Relaxed structures: NbWMo2Si2Ge6

In NbWMo2Si2Ge6, every Nb atom was replaced by Ti or Ta. Each began in the structure of NbWMo2Si2Ge6, and the atoms and the lattice relaxed within its symmetry.

TiWMo2Si2Ge6 (Imm2), relaxed in PBEsol (VASP):
{"group": "Imm2", "cell": {"a": 4.639, "b": 9.277, "c": 8.152}, "sites": [["Ge", "2a", 0, 0, 0.1682], ["Ge", "2a", 0, 0, 0.8341], ["Ge", "2b", 0, 0.5, 0.1637], ["Ge", "2b", 0, 0.5, 0.8373], ["Ge", "4d", 0, 0.2491, 0.6623], ["Mo", "4d", 0, 0.2508, 0.9997], ["Si", "4d", 0, 0.2508, 0.3393], ["Ti", "2a", 0, 0, 0.4977], ["W", "2b", 0, 0.5, 0.4966]]}

TaWMo2Si2Ge6 (Imm2), relaxed in PBEsol (VASP):
{"group": "Imm2", "cell": {"a": 4.654, "b": 9.307, "c": 8.171}, "sites": [["Ge", "2a", 0, 0, 0.1645], ["Ge", "2a", 0, 0, 0.8349], ["Ge", "2b", 0, 0.5, 0.1636], ["Ge", "2b", 0, 0.5, 0.8355], ["Ge", "4d", 0, 0.2488, 0.3366], ["Mo", "4d", 0, 0.2506, 0], ["Si", "4d", 0, 0.248, 0.661], ["Ta", "2b", 0, 0.5, 0.5027], ["W", "2a", 0, 0, 0.5035]]}
